Relaxed structures from a DFT study of P on Li's site in LiTaO3 (R3c)

They can include metastable forms and reference structures, such as a clean host or a free molecule. Learned potentials proposed many of the starting structures, and made any amorphous part.

A periodic cell (Li15O48PTa16, charge +4), relaxed in r2SCAN:
80
Lattice="5.1374 -8.8982 0 -5.1374 -8.8982 0 -5.1374 -2.9661 -9.201" pbc="T T T"
Li -5.168 -11.804 -9.195
Li -2.61 -7.469 -9.184
Li -7.634 -7.419 -9.192
Ta -5.135 -14.833 -8.491
Ta -2.555 -10.471 -8.448
Ta -7.794 -10.345 -8.446
Ta -5.066 -5.873 -8.447
Li -5.134 -8.893 -7.715
O -4.13 -16.125 -7.455
O -6.759 -15.056 -7.454
O -1.602 -15.001 -7.509
O -4.519 -13.32 -7.453
O -6.748 -11.681 -7.515
O -4.204 -10.61 -7.489
O -7.081 -8.851 -7.491
O -1.917 -8.907 -7.512
O -4.122 -7.236 -7.495
O -4.428 -4.445 -7.351
O -4.198 -19.415 -7.341
O -1.633 -11.731 -7.346
Li -7.658 -13.35 -6.868
Li -2.595 -13.38 -6.863
Li -0.016 -8.859 -6.858
Ta -2.599 -16.291 -6.218
Ta -5.142 -11.904 -6.226
Ta -0.003 -11.871 -6.229
Ta -2.535 -7.395 -6.221
O -3.201 -14.748 -5.211
O -6.177 -13.2 -5.215
O -0.906 -7.647 -5.201
O -3.525 -17.561 -5.146
O -1.002 -13.1 -5.054
O -3.581 -12.066 -5.144
O -5.893 -10.376 -5.135
O -0.562 -10.373 -5.059
O -3.489 -8.817 -5.14
O -6.037 -7.518 -5.133
O -3.178 -5.964 -5.146
O -3.568 -3.217 -5.046
Li -2.466 -10.491 -4.789
Li 2.42 -10.409 -4.79
Li -5.092 -5.793 -4.762
Li -5.136 -14.828 -4.61
Ta -5.136 -8.908 -4.231
Ta -2.616 -13.413 -3.874
Ta -0.038 -8.826 -3.873
Ta -2.486 -4.449 -3.878
Li 0.002 -11.859 -3.359
O 0.922 -13.674 -2.909
O -4.231 -13.554 -2.86
O -2.023 -11.752 -2.917
O 1.103 -10.167 -2.91
O 0.659 -7.347 -2.869
O -1.552 -5.785 -2.864
O -1.606 -14.666 -2.803
O -1.619 -9.067 -2.793
O -1.901 -2.956 -2.802
O -1.375 -17.921 -2.604
O -4.34 -10.032 -2.613
O -4.561 -7.651 -2.6
Li -2.551 -7.378 -2.289
Li 2.536 -7.411 -2.292
Li 0.019 -2.996 -2.281
Ta 0.016 -14.717 -1.594
Ta -2.484 -10.454 -1.594
Ta 2.462 -10.423 -1.596
Ta -0.002 -5.937 -1.561
P -5.141 -8.895 -1.458
O -0.769 -16.516 -0.642
O -3.532 -11.685 -0.557
O -3.646 -8.878 -0.649
O 1.924 -8.894 -0.559
O -1.069 -7.223 -0.559
O 1.65 -6.212 -0.551
O -3.529 -6.118 -0.554
O -0.581 -4.361 -0.56
O -0.726 -1.308 -0.647
O -0.687 -13.362 -0.497
O 1.63 -11.714 -0.506
O -0.953 -10.533 -0.499

A periodic cell (Li15O48PTa16, charge +2), relaxed in r2SCAN:
80
Lattice="5.1374 -8.8982 0 -5.1374 -8.8982 0 -5.1374 -2.9661 -9.201" pbc="T T T"
Li -2.696 -16.287 -9.196
Li -5.069 -11.918 -9.16
Li -2.524 -7.432 -9.136
P -9.835 -11.924 -8.926
Ta -5.231 -6.112 -8.575
Ta -5.149 -14.812 -8.457
Ta -2.585 -10.361 -8.453
Ta -7.48 -10.283 -8.52
O -4.52 -4.268 -7.785
O -4.242 -19.671 -7.745
O -4.113 -16.141 -7.516
O -6.787 -15.021 -7.496
O -1.638 -15.02 -7.468
O -4.494 -13.27 -7.51
O -6.697 -11.665 -7.479
O -4.234 -10.557 -7.493
O -7.019 -8.83 -7.466
O -1.937 -8.823 -7.492
O -4.142 -7.237 -7.497
O -1.594 -11.66 -7.427
Li -2.594 -13.329 -6.969
Li -7.685 -13.309 -6.879
Li -0.032 -8.833 -6.881
Li -5.087 -8.886 -6.745
Ta -5.128 -11.847 -6.157
Ta -2.581 -7.398 -6.166
Ta -2.589 -16.303 -6.137
Ta -0.092 -11.868 -6.072
O -3.513 -3.168 -5.288
O -3.606 -17.656 -5.241
O -3.268 -14.783 -5.181
O -6.14 -13.174 -5.216
O -0.996 -13.246 -5.21
O -3.476 -12.059 -5.184
O -5.76 -10.319 -5.179
O -0.674 -10.327 -5.197
O -3.596 -8.699 -5.191
O -6.095 -7.614 -5.17
O -0.94 -7.625 -5.186
O -3.241 -5.849 -5.24
Li -0.07 -5.928 -4.658
Li -2.63 -10.333 -4.622
Li -2.559 -1.498 -4.577
Li -5.126 -5.965 -4.522
Ta -2.614 -13.394 -3.897
Ta -0.013 -8.884 -3.854
Ta -2.58 -4.445 -3.9
Ta -5.157 -8.883 -3.834
O -1.968 -2.888 -2.988
O -1.657 -17.988 -2.882
O -1.572 -14.645 -2.926
O -4.234 -13.515 -2.875
O 0.921 -13.529 -2.922
O -1.884 -11.848 -2.92
O -4.115 -10.191 -2.876
O 0.976 -10.218 -2.914
O -1.651 -9.098 -2.873
O 0.678 -7.366 -2.909
O -4.504 -7.341 -2.893
O -1.569 -5.769 -2.935
Li -5.197 -11.78 -2.357
Li -2.589 -7.389 -2.42
Li 0.062 -11.882 -2.215
Li 2.617 -7.41 -2.214
Ta -2.509 -10.536 -1.651
Ta 0.039 -5.942 -1.654
Ta -0.003 -14.788 -1.575
Ta 2.54 -10.383 -1.591
O -0.983 -7.33 -0.657
O -0.978 -1.937 -0.705
O -1.147 -15.933 -0.625
O -0.622 -13.236 -0.623
O -3.582 -11.746 -0.634
O 1.525 -11.686 -0.618
O -0.928 -10.565 -0.592
O 1.971 -8.849 -0.581
O -3.493 -6.186 -0.582
O 1.567 -6.118 -0.568
O -0.742 -4.528 -0.561
O -3.212 -8.966 -0.447

A periodic cell (Li15O48PTa16, charge +3, atomic moments summing to 0.8 μB), relaxed in r2SCAN:
80
Lattice="5.1374 -8.8982 0 -5.1374 -8.8982 0 -5.1374 -2.9661 -9.201" pbc="T T T"
Li -2.702 -16.296 -9.198
Li -5.077 -11.925 -9.17
Li -7.662 -16.302 -9.14
P -4.775 -3.062 -8.779
Ta -5.23 -6.12 -8.579
Ta -5.152 -14.814 -8.472
Ta -7.506 -10.289 -8.537
Ta -2.581 -10.34 -8.481
O -4.288 -19.671 -7.732
O -4.516 -4.266 -7.729
O -4.122 -16.14 -7.52
O -6.785 -15.031 -7.503
O -1.651 -15.034 -7.489
O -4.505 -13.276 -7.517
O -6.712 -11.679 -7.512
O -1.491 -11.695 -7.522
O -4.191 -10.582 -7.49
O -7.045 -8.849 -7.484
O -1.936 -8.825 -7.502
O -4.148 -7.218 -7.498
Li -2.592 -13.338 -6.988
Li -5.173 -17.713 -6.89
Li -7.648 -13.33 -6.848
Li -5.092 -8.897 -6.748
Ta -5.126 -11.857 -6.166
Ta -2.575 -7.387 -6.159
Ta -2.603 -16.313 -6.147
Ta -0.095 -11.856 -6.002
O -3.63 -17.658 -5.244
O -3.262 -14.795 -5.178
O -0.989 -13.259 -5.191
O -6.148 -13.162 -5.209
O -3.475 -12.082 -5.197
O -5.759 -10.317 -5.213
O -0.721 -10.332 -5.163
O -3.599 -8.695 -5.212
O -6.099 -7.624 -5.196
O -0.945 -7.624 -5.172
O -3.218 -5.834 -5.234
O -3.514 -3.134 -5.246
Li -0.069 -5.923 -4.671
Li -2.549 -19.25 -4.568
Li -2.676 -10.345 -4.611
Li -5.103 -5.988 -4.542
Ta -2.607 -13.417 -3.9
Ta -5.154 -8.885 -3.859
Ta -2.567 -4.43 -3.87
Ta -0.03 -8.893 -3.841
O -1.657 -17.998 -2.913
O -1.587 -14.659 -2.89
O -4.232 -13.521 -2.882
O 0.933 -13.537 -2.912
O -1.897 -11.854 -2.914
O -4.108 -10.205 -2.925
O 0.993 -10.196 -2.89
O 0.673 -7.363 -2.904
O -4.508 -7.338 -2.927
O -1.557 -5.764 -2.925
O -1.932 -2.897 -2.916
O -1.655 -9.08 -2.839
Li -5.155 -11.802 -2.376
Li -2.601 -7.37 -2.444
Li 0.061 -11.88 -2.219
Li 2.615 -7.438 -2.25
Ta -2.537 -10.541 -1.671
Ta 0.048 -5.95 -1.673
Ta 0.009 -14.813 -1.582
Ta 2.566 -10.358 -1.579
O -0.986 -7.32 -0.653
O -1.013 -16.081 -0.593
O -0.613 -13.269 -0.622
O -3.599 -11.743 -0.639
O 1.563 -11.659 -0.603
O -0.968 -10.566 -0.588
O 1.963 -8.826 -0.606
O -3.475 -6.187 -0.604
O 1.61 -6.12 -0.587
O -0.738 -4.467 -0.613
O -0.878 -1.674 -0.601
O -3.454 -8.966 -0.474

A periodic cell (Li15O48PTa16, charge +4), relaxed in r2SCAN:
80
Lattice="5.1374 -8.8982 0 -5.1374 -8.8982 0 -5.1374 -2.9661 -9.201" pbc="T T T"
Li -2.653 -16.271 -9.176
Li -7.666 -16.24 -9.172
Li -5.129 -11.921 -9.177
P -0.011 -11.849 -8.845
Ta -5.153 -14.814 -8.456
Ta -7.608 -10.35 -8.506
Ta -2.653 -10.278 -8.499
Ta -5.189 -6.022 -8.505
O -4.354 -19.635 -7.705
O -1.378 -11.717 -7.707
O -4.586 -4.202 -7.703
O -4.14 -16.132 -7.504
O -6.799 -15.024 -7.502
O -1.67 -15.027 -7.507
O -4.508 -13.274 -7.51
O -6.71 -11.697 -7.505
O -4.152 -10.589 -7.465
O -7.13 -8.895 -7.466
O -1.929 -8.822 -7.513
O -4.163 -7.17 -7.476
Li -5.153 -17.762 -6.939
Li -7.7 -13.329 -6.938
Li -2.588 -13.341 -6.949
Li -5.147 -8.882 -6.73
Ta -2.62 -16.298 -6.144
Ta -5.133 -11.887 -6.141
Ta -2.565 -7.366 -6.141
Ta -0.014 -11.851 -6.001
O -3.643 -17.63 -5.202
O -3.229 -14.786 -5.151
O -6.142 -13.166 -5.153
O -0.974 -13.221 -5.171
O -3.474 -12.1 -5.191
O -5.759 -10.322 -5.233
O -0.724 -10.335 -5.171
O -3.598 -8.69 -5.231
O -6.093 -7.629 -5.228
O -3.206 -5.817 -5.199
O -3.486 -3.092 -5.167
O -0.952 -7.597 -5.149
Li -2.531 -19.185 -4.59
Li -5.151 -14.816 -4.617
Li -2.679 -10.357 -4.59
Li -5.111 -6 -4.576
Ta -5.155 -8.882 -3.889
Ta -2.581 -13.388 -3.844
Ta -0.058 -8.859 -3.846
Ta -2.542 -4.405 -3.839
O -1.677 -17.994 -2.954
O -4.13 -10.211 -2.953
O -4.505 -7.332 -2.955
O -4.223 -13.559 -2.871
O 0.608 -7.348 -2.874
O -1.567 -5.739 -2.87
O -1.59 -14.689 -2.824
O 0.939 -13.551 -2.846
O -1.963 -11.824 -2.847
O 0.986 -10.173 -2.848
O -1.681 -9.065 -2.823
O -1.902 -2.894 -2.828
Li -2.603 -7.353 -2.451
Li -2.614 -16.332 -2.415
Li -5.1 -11.846 -2.434
Li -0.011 -11.846 -2.201
Ta 0.064 -14.815 -1.599
Ta -2.615 -10.439 -1.611
Ta 2.513 -10.3 -1.604
Ta -0.014 -5.916 -1.605
O -0.609 -13.343 -0.58
O -3.646 -11.705 -0.624
O 1.581 -11.615 -0.578
O -1.012 -10.582 -0.576
O 1.931 -8.769 -0.628
O -1.017 -7.287 -0.607
O -3.458 -6.164 -0.619
O 1.672 -6.103 -0.605
O -0.699 -4.36 -0.61
O -0.722 -16.461 -0.474
O -3.658 -8.925 -0.474
O -0.8 -1.261 -0.473

A periodic cell (Li15O48PTa16, charge +2), relaxed in r2SCAN:
80
Lattice="5.1374 -8.8982 0 -5.1374 -8.8982 0 -5.1374 -2.9661 -9.201" pbc="T T T"
Li -2.54 -16.264 -9.163
Li -5.191 -11.86 -9.162
Li -2.541 -7.458 -9.16
Ta -5.137 -14.828 -8.428
Ta -2.606 -10.433 -8.419
Ta -7.734 -10.329 -8.421
Ta -5.079 -5.937 -8.425
O -4.123 -16.151 -7.507
O -6.789 -15.046 -7.509
O -1.637 -15.033 -7.541
O -4.495 -13.291 -7.509
O -6.713 -11.698 -7.535
O -4.217 -10.572 -7.49
O -7.048 -8.863 -7.49
O -1.921 -8.864 -7.541
O -4.148 -7.26 -7.491
O -4.186 -19.454 -7.416
O -1.614 -11.698 -7.414
O -4.478 -4.442 -7.423
Li -7.688 -13.351 -6.893
Li -2.579 -13.36 -6.888
Li -0.001 -8.881 -6.885
Li -5.137 -8.896 -6.699
Ta -2.554 -16.322 -6.156
Ta -5.139 -11.851 -6.154
Ta -0.001 -11.868 -6.174
Ta -2.583 -7.427 -6.158
O -3.609 -17.611 -5.202
O -3.221 -14.794 -5.2
O -6.128 -13.191 -5.199
O -0.977 -13.212 -5.168
O -3.496 -12.115 -5.195
O -5.742 -10.341 -5.186
O -0.675 -10.343 -5.17
O -3.586 -8.703 -5.186
O -6.087 -7.65 -5.182
O -0.932 -7.61 -5.195
O -3.17 -5.866 -5.203
O -3.488 -3.139 -5.161
Li -2.649 -10.389 -4.675
Li -7.671 -10.303 -4.675
Li -5.088 -5.997 -4.671
Li 0.001 -5.932 -4.52
Ta -2.562 -13.429 -3.913
Ta -0.073 -8.867 -3.913
Ta -2.506 -4.405 -3.914
Ta -5.137 -8.898 -3.725
O -1.822 -18.02 -3.047
O -4.027 -10.363 -3.045
O -4.418 -7.209 -3.049
O -4.178 -13.599 -2.893
O 0.952 -13.46 -2.87
O -1.851 -11.893 -2.874
O 0.905 -10.243 -2.871
O 0.587 -7.373 -2.898
O -1.546 -5.716 -2.89
O -1.885 -2.905 -2.85
O -1.572 -14.711 -2.847
O -1.675 -9.08 -2.845
Li -5.095 -11.955 -2.333
Li 2.469 -7.406 -2.332
Li -2.508 -7.331 -2.334
Li 0.002 -11.863 -2.243
Ta 0.098 -14.692 -1.693
Ta -2.495 -10.541 -1.697
Ta 2.4 -10.368 -1.696
Ta 0.001 -5.935 -1.537
P -5.136 -8.901 -1.194
O -0.727 -16.474 -0.651
O -3.624 -8.934 -0.654
O -0.786 -1.299 -0.654
O -0.635 -13.326 -0.596
O -3.585 -11.695 -0.612
O 1.58 -11.683 -0.597
O -0.95 -10.583 -0.591
O 1.951 -8.839 -0.617
O -1.071 -7.263 -0.625
O -3.496 -6.161 -0.608
O 1.685 -6.193 -0.62
O -0.617 -4.337 -0.631

A periodic cell (Li15O48PTa16, charge +2), relaxed in r2SCAN:
80
Lattice="5.1374 -8.8982 0 -5.1374 -8.8982 0 -5.1374 -2.9661 -9.201" pbc="T T T"
Li -5.148 -11.873 -9.169
Ta -5.173 -6.189 -8.564
Ta -5.126 -14.825 -8.48
Ta -2.597 -10.366 -8.457
Ta -7.693 -10.346 -8.443
O -4.613 -4.283 -7.85
O -4.105 -16.161 -7.545
O -1.618 -15.05 -7.524
O -6.763 -15.046 -7.515
O -4.481 -13.286 -7.536
O -6.723 -11.726 -7.545
O -4.271 -10.573 -7.539
O -7.035 -8.865 -7.513
O -1.921 -8.828 -7.505
O -4.141 -7.29 -7.49
O -4.183 -19.479 -7.449
O -1.664 -11.64 -7.391
Li -5.123 -17.766 -6.958
Li -2.566 -13.355 -6.919
Li -7.668 -13.344 -6.874
Li -5.124 -8.94 -6.786
Ta -2.573 -16.333 -6.171
Ta -5.142 -11.868 -6.208
Ta -2.549 -7.413 -6.172
Ta -0.066 -11.806 -6.137
O -1.005 -13.222 -5.277
O -3.229 -5.866 -5.271
O -3.522 -3.195 -5.262
O -3.588 -17.642 -5.211
O -3.255 -14.798 -5.247
O -6.161 -13.184 -5.25
O -3.512 -12.081 -5.211
O -5.77 -10.33 -5.232
O -3.565 -8.727 -5.218
O -6.07 -7.638 -5.22
O -0.919 -7.614 -5.169
O -0.685 -10.341 -5.147
Li -7.69 -10.393 -4.68
Li -0.013 -14.835 -4.597
Li -2.637 -10.388 -4.628
Li -0.043 -5.89 -4.619
Ta -2.611 -13.417 -3.95
Ta -5.122 -8.911 -3.883
Ta -0.038 -8.873 -3.877
Ta -2.579 -4.449 -3.913
O -1.547 -14.672 -3.006
O -1.881 -11.878 -2.952
O -4.09 -10.25 -2.955
O -1.58 -5.787 -2.964
O -1.625 -18.001 -2.911
O -4.22 -13.599 -2.922
O 0.927 -13.546 -2.944
O 1.001 -10.226 -2.896
O -1.64 -9.114 -2.858
O -4.496 -7.383 -2.907
O 0.672 -7.4 -2.879
O -1.917 -2.916 -2.94
Li -5.134 -11.884 -2.421
Li -2.509 -16.307 -2.257
Li 0.029 -11.926 -2.27
Li -2.589 -7.399 -2.308
Ta -2.502 -10.579 -1.67
Ta 2.502 -10.37 -1.672
Ta -0.019 -14.818 -1.624
Ta -0.03 -6.015 -1.627
O -1.241 -15.878 -0.687
O -0.569 -13.22 -0.677
O -1.11 -7.316 -0.678
O -0.757 -4.432 -0.661
O -0.7 -1.672 -0.713
O -3.536 -11.828 -0.642
O 1.641 -11.673 -0.593
O -0.915 -10.58 -0.623
O 2.001 -8.867 -0.607
O -3.547 -6.235 -0.602
O -3.429 -9.106 -0.542
O 1.487 -6.11 -0.526
Li -2.469 -13.427 -0.007
Li 2.457 -13.379 -0.012
P 0.144 -0.369 -0.003

A periodic cell (Li15O48PTa16, charge +3, atomic moments summing to 0.7 μB), relaxed in r2SCAN:
80
Lattice="5.1374 -8.8982 0 -5.1374 -8.8982 0 -5.1374 -2.9661 -9.201" pbc="T T T"
Li -5.204 -11.851 -9.178
Li -2.544 -7.475 -9.176
Li -7.661 -7.361 -9.178
Ta -5.139 -14.83 -8.44
Ta -2.628 -10.431 -8.409
Ta -7.721 -10.31 -8.409
Ta -5.07 -5.958 -8.412
O -4.125 -16.148 -7.5
O -6.787 -15.046 -7.503
O -1.636 -15.03 -7.544
O -4.496 -13.292 -7.506
O -6.716 -11.699 -7.542
O -4.237 -10.57 -7.488
O -1.918 -8.865 -7.547
O -7.035 -8.845 -7.486
O -4.139 -7.279 -7.489
O -4.179 -19.451 -7.412
O -1.619 -11.692 -7.41
O -4.479 -4.447 -7.421
Li -2.564 -13.356 -6.897
Li -7.699 -13.338 -6.903
Li -0.008 -8.897 -6.894
Li -5.136 -8.897 -6.79
Ta -2.574 -16.31 -6.17
Ta -5.14 -11.875 -6.17
Ta -0.002 -11.868 -6.185
Ta -2.563 -7.416 -6.171
O -3.58 -17.602 -5.181
O -3.224 -14.786 -5.203
O -6.134 -13.2 -5.206
O -0.997 -13.194 -5.17
O -3.519 -12.095 -5.176
O -5.775 -10.33 -5.216
O -0.65 -10.335 -5.172
O -3.579 -8.738 -5.216
O -6.059 -7.626 -5.209
O -0.922 -7.611 -5.2
O -3.177 -5.896 -5.182
O -3.493 -3.165 -5.163
Li -2.592 -10.404 -4.698
Li -7.712 -10.348 -4.696
Li -5.105 -5.941 -4.691
Li 0.002 -5.933 -4.503
Ta -2.572 -13.434 -3.915
Ta -5.139 -8.9 -3.881
Ta -0.073 -8.857 -3.914
Ta -2.497 -4.41 -3.916
O -1.707 -17.986 -2.953
O -4.115 -10.281 -2.953
O -1.563 -14.704 -2.852
O -4.184 -13.597 -2.89
O 0.945 -13.501 -2.89
O -1.883 -11.866 -2.893
O 0.945 -10.228 -2.89
O -1.674 -9.091 -2.85
O 0.59 -7.368 -2.896
O -4.446 -7.328 -2.949
O -1.544 -5.721 -2.888
O -1.895 -2.899 -2.857
Li 0.002 -11.862 -2.308
Li 2.473 -7.393 -2.328
Li -2.499 -7.34 -2.327
Li 0.028 -3.06 -2.327
Ta 0.1 -14.694 -1.687
Ta -2.498 -10.542 -1.691
Ta 2.401 -10.368 -1.689
Ta 0.001 -5.935 -1.538
P -5.136 -8.901 -1.064
O -0.732 -16.484 -0.622
O -0.635 -13.326 -0.598
O -3.577 -11.689 -0.598
O 1.582 -11.683 -0.597
O -0.951 -10.584 -0.593
O -3.632 -8.924 -0.624
O 1.952 -8.848 -0.606
O -1.08 -7.259 -0.625
O -3.503 -6.156 -0.594
O 1.687 -6.202 -0.622
O -0.61 -4.329 -0.633
O -0.774 -1.296 -0.626

A periodic cell (Li37O114PTa38, charge +4), relaxed in r2SCAN:
190
Lattice="7.706 10.3812 4.6005 12.8434 -1.483 -4.6005 -5.1374 11.8642 -4.6005" pbc="T T T"
O 8.401 8.91 -7.421
O 6.079 10.51 -7.421
O 8.626 11.722 -7.42
Li 5.095 8.886 -6.834
Li 10.3 8.87 -6.835
Li 7.711 13.384 -6.833
Ta 7.702 10.38 -6.237
Ta 10.287 5.907 -6.139
Ta 2.535 10.378 -6.139
Ta 10.283 14.855 -6.139
O 12.162 2.936 -5.165
O 9.26 4.597 -5.208
O 6.784 5.715 -5.21
O 11.925 5.699 -5.2
O 9.642 7.44 -5.188
O 4.509 7.475 -5.229
O 1.536 9.063 -5.2
O 11.815 9.069 -5.229
O -0.975 10.241 -5.165
O 4.186 10.17 -5.188
O 1.915 11.923 -5.208
O 12.201 11.918 -5.21
O 4.121 13.508 -5.21
O 9.278 13.53 -5.188
O 6.782 14.598 -5.229
O 11.931 14.621 -5.208
O 9.644 16.378 -5.2
O 11.919 17.964 -5.165
O 6.722 9.104 -5.126
O 9.298 10.17 -5.127
O 7.086 11.867 -5.126
Li 7.707 7.417 -4.652
Li 5.133 11.857 -4.656
Li 10.266 11.866 -4.656
Li 10.246 2.934 -4.562
Li 2.561 7.417 -4.563
Li 12.837 7.41 -4.562
Li -0.019 11.899 -4.561
Li 7.706 16.312 -4.563
Li 12.877 16.306 -4.561
Ta 10.248 -0.086 -3.85
Ta 7.674 4.4 -3.883
Ta 5.118 8.892 -3.869
Ta 10.282 8.886 -3.869
Ta 12.895 13.346 -3.883
Ta -2.635 13.408 -3.85
Ta 2.536 13.395 -3.883
Ta 7.706 13.361 -3.869
Ta 15.493 17.817 -3.85
Ta 12.854 4.439 -3.847
Ta -0.019 8.888 -3.847
Ta 10.271 17.813 -3.846
Li 7.702 10.379 -3.336
O 8.642 -0.202 -2.905
O 5.772 1.516 -2.892
O 10.933 1.487 -2.943
O 3.58 3.116 -2.933
O 8.709 3.101 -2.924
O 13.862 3.121 -2.904
O 6.047 4.216 -2.9
O 11.196 4.224 -2.911
O 8.349 5.948 -2.896
O 3.179 5.956 -2.913
O 13.498 5.962 -2.905
O 0.978 7.569 -2.905
O 6.119 7.568 -2.89
O 11.305 7.572 -2.904
O -1.664 8.675 -2.903
O 3.469 8.665 -2.903
O 8.628 8.678 -2.895
O 13.794 8.675 -2.912
O 0.623 10.433 -2.911
O 5.764 10.429 -2.894
O 10.93 10.415 -2.89
O 16.054 10.442 -2.933
O -1.616 12.029 -2.943
O 3.54 12.036 -2.895
O 8.713 12.033 -2.895
O 13.868 12.029 -2.901
O 0.894 13.148 -2.924
O 16.343 13.141 -2.891
O 6.057 13.158 -2.89
O 11.216 13.157 -2.895
O -1.932 14.858 -2.906
O 3.191 14.896 -2.901
O 8.333 14.905 -2.904
O 13.503 14.892 -2.924
O 0.992 16.484 -2.891
O 6.132 16.509 -2.913
O 11.287 16.484 -2.911
O 16.397 16.485 -2.906
O 3.473 17.583 -2.932
O 8.63 17.609 -2.904
O 13.788 17.626 -2.942
O 10.908 19.344 -2.904
Li 10.308 5.912 -2.327
Li 15.373 5.921 -2.28
Li 0.004 5.966 -2.282
Li 2.53 10.357 -2.326
Li 10.268 14.871 -2.327
Li 7.728 19.253 -2.282
Li 7.685 1.481 -2.248
Li 5.114 5.916 -2.247
Li 12.862 10.371 -2.247
Li 0.003 14.844 -2.248
Li 15.417 14.815 -2.248
Li 5.13 14.853 -2.247
Ta 5.086 2.947 -1.562
Ta 10.281 2.916 -1.612
Ta 0.023 3.049 -1.624
Ta 7.711 7.332 -1.649
Ta 2.549 7.393 -1.573
Ta 12.866 7.41 -1.573
Ta 17.89 7.395 -1.624
Ta 15.447 11.831 -1.562
Ta -0.053 11.879 -1.611
Ta 5.058 11.896 -1.649
Ta 10.337 11.912 -1.649
Ta 7.692 16.337 -1.573
Ta 12.877 16.346 -1.611
Ta 2.573 16.362 -1.562
Ta 5.193 20.697 -1.624
O 4.029 1.596 -0.66
O 17.146 11.592 -0.66
O 1.931 17.953 -0.66
O 1.632 2.773 -0.599
O 6.75 2.753 -0.602
O 4.484 4.473 -0.585
O 9.632 4.482 -0.63
O 1.522 6.057 -0.64
O 6.688 6.088 -0.609
O 11.839 6.114 -0.594
O 4.186 7.166 -0.611
O 9.324 7.23 -0.605
O 14.536 7.19 -0.64
O 1.939 8.93 -0.594
O 6.969 8.888 -0.562
O 12.243 8.942 -0.611
O 17.324 8.927 -0.599
O 9.361 10.491 -0.562
O 14.426 10.547 -0.585
O 4.162 10.551 -0.604
O 11.927 11.649 -0.609
O 1.629 11.658 -0.63
O 6.776 11.762 -0.561
O 4.49 13.405 -0.609
O 9.619 13.36 -0.605
O 14.783 13.37 -0.602
O 1.571 15.019 -0.602
O 6.676 15.032 -0.611
O 11.845 15.001 -0.63
O 4.195 16.121 -0.585
O 9.328 16.096 -0.594
O 7.047 17.894 -0.64
O 4.149 19.441 -0.599
Li 5.022 8.831 -0.149
Li 10.384 8.834 -0.147
Li 7.699 13.477 -0.141
Li 7.671 4.439 0.033
Li 12.863 13.323 0.033
Li 2.571 13.377 0.033
Li 2.563 4.474 0.056
Li 15.385 8.882 0.056
Li 5.156 17.783 0.056
Ta 7.703 10.38 0.301
Ta 5.138 5.926 0.74
Ta 10.233 5.869 0.656
Ta 2.529 10.444 0.656
Ta 12.841 10.387 0.739
Ta 5.126 14.827 0.74
Ta 10.344 14.828 0.656
O 3.487 5.73 1.698
O 5.789 7.482 1.705
O 10.807 7.509 1.668
O 3.662 9.128 1.669
O 13.837 9.055 1.697
O 11.168 10.173 1.705
O 6.149 13.486 1.705
O 8.637 14.504 1.668
O 5.782 16.356 1.697
O 8.463 9.233 1.941
O 6.327 10.295 1.94
O 8.315 11.615 1.939
Li 7.689 7.371 2.281
Li 5.103 11.897 2.279
Li 10.315 11.873 2.281
P 7.702 10.379 3.071
O 6.957 9.092 3.89
O 9.191 10.38 3.89
O 6.959 11.669 3.89
